Crystal record: Hg2HfZrSi2 (P-3m1)

This crystal was built from Mg2HfZrSi2 (P-3m1; itself made from ZrBeSi by substitution) by replacing Mg by Hg.

Method
VASP relaxed the cell in PBE, with PBE PAW potentials (Si, Zr_sv, Hf_pv, Hg), a 450 eV cutoff, Gaussian smearing of 0.1 eV. That geometry also served for LAK (VASP). A copy was also relaxed with the machine-learned potential SevenNet-l3i5.

Computing times, on virtual CPUs of a shared server
Method | k-points | One run
PBE (VASP) | 10×10×6 | 2 min on 1 CPU
LAK (VASP) | 10×10×6 | 8 min on 2 CPUs
SevenNet-l3i5 | n/a | under 1 s on 1 CPU
One run is the wall time to compute the 6-atom cell from scratch, at fixed geometry with those k-points, plus any analysis of its bands, orbitals and charges, which differs between methods.

A machine-learned potential finds that this structure, once disturbed, distorts and gains at least 182 meV per atom. The density of states is a broadened average over interpolated bands, and can be 20% or more from the value at the Fermi level itself.

Structure
data_Hg2HfZrSi2
_symmetry_space_group_name_H-M 'P-3m1'
_symmetry_Int_Tables_number 164
_cell_length_a 4.633
_cell_length_b 4.633
_cell_length_c 6.146
_cell_angle_alpha 90
_cell_angle_beta 90
_cell_angle_gamma 120
loop_
_atom_site_label
_atom_site_fract_x
_atom_site_fract_y
_atom_site_fract_z
Hg1 0.3333 0.6667 0.2547
Si1 0.6667 0.3333 0.2364
Zr1 0 0 0.5
Hf1 0 0 0

Stability
At 0 K, SevenNet-l3i5 finds it unstable against strain. In PBE it is unstable against its elements.

Properties
Property | Method and value
Formation energy (eV/atom) | PBE gives 0.036, SevenNet-l3i5 gives −0.052
Volume per atom (Å³) | PBE gives 19.04, SevenNet-l3i5 gives 19.37
Density of states at E_F (states/eV per atom) | PBE gives 0.73, LAK gives 0.65

It has no band gap in PBE, and the states at the Fermi level are mainly Zr d and Hf d. Local-orbital PBEsol in the program SIESTA disagrees on the formation energy, giving −0.370 eV/atom.